Relaxed structures: Hf2TiN2

In Hf2TiN2, a fraction x of the Ti atoms was replaced by V. Every composition used one cell of 10 atoms with 2 of these sites, and the atoms and the lattice relaxed.

Hf2TiN2 (C2/m), relaxed in BEEF-vdW (VASP):
{"group": "C2/m", "cell": {"a": 10.082, "b": 4.616, "c": 6.188, "beta": 113.82}, "sites": [["Hf", "4i", 0.0173, 0, 0.2641], ["Hf", "4i", 0.1733, 0.5, 0.1016], ["N", "4i", 0.0056, 0.5, 0.2501], ["N", "4i", 0.1692, 0, 0.085], ["Ti", "4i", 0.1477, 0.5, 0.6013]]}

Hf2TiN2 (C2/m), relaxed in HSE06 (our DFT code):
{"group": "C2/m", "cell": {"a": 10.034, "b": 4.63, "c": 6.127, "beta": 114.33}, "sites": [["Hf", "4i", 0.0181, 0, 0.2664], ["Hf", "4i", 0.1748, 0.5, 0.1067], ["N", "4i", 0.0063, 0.5, 0.2527], ["N", "4i", 0.1704, 0, 0.0868], ["Ti", "4i", 0.1472, 0.5, 0.605]]}

Hf4TiVN4 (Cm), relaxed in PBEsol (our DFT code):
{"group": "Cm", "cell": {"a": 9.927, "b": 4.556, "c": 6.093, "beta": 114.4}, "sites": [["Hf", "2a", 0.0194, 0, 0.2667], ["Hf", "2a", 0.1751, 0.5, 0.1043], ["Hf", "2a", 0.3257, 0, 0.8987], ["Hf", "2a", 0.4805, 0.5, 0.7335], ["N", "2a", 0.0051, 0.5, 0.2511], ["N", "2a", 0.1709, 0, 0.0882], ["N", "2a", 0.3307, 0.5, 0.9151], ["N", "2a", 0.4919, 0, 0.7458], ["Ti", "2a", 0.1444, 0.5, 0.601], ["V", "2a", 0.3563, 0, 0.3955]]}

Hf4TiVN4 (Cm), relaxed in BEEF-vdW (VASP):
{"group": "Cm", "cell": {"a": 10.025, "b": 4.603, "c": 6.151, "beta": 114.63}, "sites": [["Hf", "2a", 0.0211, 0, 0.2693], ["Hf", "2a", 0.1769, 0.5, 0.1079], ["Hf", "2a", 0.3246, 0, 0.8962], ["Hf", "2a", 0.4787, 0.5, 0.7303], ["N", "2a", 0.0055, 0.5, 0.248], ["N", "2a", 0.1696, 0, 0.0848], ["N", "2a", 0.3314, 0.5, 0.9169], ["N", "2a", 0.4924, 0, 0.7497], ["Ti", "2a", 0.1438, 0.5, 0.6012], ["V", "2a", 0.3561, 0, 0.3957]]}

Hf4TiVN4 (Cm), relaxed in HSE06 (our DFT code):
{"group": "Cm", "cell": {"a": 9.974, "b": 4.608, "c": 6.096, "beta": 115.08}, "sites": [["Hf", "2a", 0.0225, 0, 0.2714], ["Hf", "2a", 0.1772, 0.5, 0.1096], ["Hf", "2a", 0.3238, 0, 0.8946], ["Hf", "2a", 0.4784, 0.5, 0.7294], ["N", "2a", 0.006, 0.5, 0.2501], ["N", "2a", 0.1711, 0, 0.086], ["N", "2a", 0.3304, 0.5, 0.9159], ["N", "2a", 0.4912, 0, 0.7462], ["Ti", "2a", 0.1424, 0.5, 0.6033], ["V", "2a", 0.3569, 0, 0.3933]]}

Hf2VN2 (C2/m), relaxed in PBEsol (our DFT code):
{"group": "C2/m", "cell": {"a": 9.865, "b": 4.543, "c": 6.063, "beta": 115.35}, "sites": [["Hf", "4i", 0.0241, 0, 0.273], ["Hf", "4i", 0.178, 0.5, 0.1082], ["N", "4i", 0.0071, 0.5, 0.2523], ["N", "4i", 0.1703, 0, 0.0863], ["V", "4i", 0.1396, 0.5, 0.6034]]}
